La3Co3Sb (P63/m)

The starting structure is a calculated one from the Alexandria database (agm005911574).

How was it computed?
We optimised the atoms and lattice with plane-wave PBEsol, keeping the symmetry. We then ran the hybrid HSE06 on the result. For comparison we relaxed it with the machine-learned potential SevenNet-0 and r2SCAN.

Computing times, on virtual CPUs of a shared AMD EPYC server
Method | k-points | One run
PBEsol | 4×4×7 | 88 s on 1 CPU
r2SCAN | 4×4×7 | 68 s on 2 CPUs
HSE06 | 4×4×7 | 97 s on 16 CPUs
SevenNet-0 | n/a | under 1 s on 1 CPU
PBEsol+DMFT (w2dynamics) | 8×4×4 | not given
One run is the wall time to compute the 14-atom cell from scratch, at fixed geometry with those k-points, plus any analysis of its bands, orbitals and charges, which differs between methods. DMFT's k-points and times are for primitive cells, which can have fewer atoms, and one run covers its bands and all the iterations of its loop.

HSE06 tends to make a metal's bands too wide and its moments too large, so a GGA is often nearer to measurement. The density of states is a broadened average over interpolated bands, and can be 20% or more from the value at the Fermi level itself. Bulk La3Co3Sb was computed with parallel spins. At its relaxed geometry under PBEsol, the lower of two antiparallel starts ends within 15 meV per magnetic atom, so the true order is left open.

Where are the atoms?
{"space_group": "P63/m (No. 176)", "abc_angstrom": [9.36, 9.36, 4.241], "angles": [90, 90, 120], "sites": [["Co", "6h", 0.1443, 0.1405, 0.25], ["Sb", "2d", 0.6667, 0.3333, 0.25], ["La", "6h", 0.0637, 0.382, 0.25]]}

What is known of its stability?
At 0 K, PBEsol finds it unstable, with imaginary vibration at the zone centre (down to 51i cm⁻¹).

What does the calculation predict?
Property | Method and value
Formation energy (eV/atom) | PBEsol gives −0.340, SevenNet-0 gives −0.367
Spin moment per atom (μB) | PBEsol gives 0.29, HSE06 gives 0.47, r2SCAN gives 0.42
Volume per atom (Å³) | PBEsol gives 22.98, SevenNet-0 gives 25.09
Bulk modulus (GPa) | SevenNet-0 gives 50
Density of states within 0.4 eV of E_F (states/eV per atom) | PBEsol gives 1.24, HSE06 gives 0.43, r2SCAN gives 0.95
Highest phonon at Γ (cm⁻¹) | PBEsol gives 266, SevenNet-0 gives 251

It has no band gap in PBEsol. It has none in HSE06 either. Dynamical mean-field theory (PBEsol+DMFT in w2dynamics; U = 7.3 eV and J = 0.88 eV on Co d; a static U of 2 eV on Sb p; no 4f states) describes the paramagnet at 600 K. Such results depend on U and J, and some true Mott insulators stay metals. The paramagnet is a Fermi liquid. It has a mass enhancement of 1.6 and no large unscreened d moment.